Relaxed structures: HfZr2SiO8

In HfZr2SiO8 at 7.5 GPa, every Hf atom was replaced by Mo or Sn. Each began in the structure of HfZr2SiO8, and the atoms and the lattice relaxed at 7.5 GPa within its symmetry.

HfZr2SiO8 (P-42m), at 7.5 GPa, relaxed in PBE (SIESTA):
{"group": "P-42m", "cell": {"a": 5.004, "c": 5.002}, "sites": [["Hf", "1a", 0, 0, 0], ["O", "4n", 0.1968, 0.1968, 0.6985], ["O", "4n", 0.3044, 0.3044, 0.1941], ["Si", "1d", 0.5, 0.5, 0], ["Zr", "2f", 0, 0.5, 0.5]]}

MoZr2SiO8 (P-42m), at 7.5 GPa, relaxed in PBEsol (VASP):
{"group": "P-42m", "cell": {"a": 4.984, "c": 4.812}, "sites": [["Mo", "1a", 0, 0, 0], ["O", "4n", 0.1863, 0.1863, 0.7062], ["O", "4n", 0.3126, 0.3126, 0.2115], ["Si", "1d", 0.5, 0.5, 0], ["Zr", "2f", 0, 0.5, 0.5]]}

MoZr2SiO8 (P-42m), at 7.5 GPa, relaxed in PBE (SIESTA):
{"group": "P-42m", "cell": {"a": 5.039, "c": 4.855}, "sites": [["Mo", "1a", 0, 0, 0], ["O", "4n", 0.1863, 0.1863, 0.7064], ["O", "4n", 0.3132, 0.3132, 0.212], ["Si", "1d", 0.5, 0.5, 0], ["Zr", "2f", 0, 0.5, 0.5]]}

SnZr2SiO8 (P-42m), at 7.5 GPa, relaxed in PBEsol (VASP):
{"group": "P-42m", "cell": {"a": 5.026, "c": 4.843}, "sites": [["O", "4n", 0.1944, 0.1944, 0.7064], ["O", "4n", 0.3124, 0.3124, 0.21], ["Si", "1d", 0.5, 0.5, 0], ["Sn", "1a", 0, 0, 0], ["Zr", "2f", 0, 0.5, 0.5]]}

SnZr2SiO8 (P-42m), at 7.5 GPa, relaxed in PBE (SIESTA):
{"group": "P-42m", "cell": {"a": 5.08, "c": 4.912}, "sites": [["O", "4n", 0.1961, 0.1961, 0.7035], ["O", "4n", 0.312, 0.312, 0.2085], ["Si", "1d", 0.5, 0.5, 0], ["Sn", "1a", 0, 0, 0], ["Zr", "2f", 0, 0.5, 0.5]]}
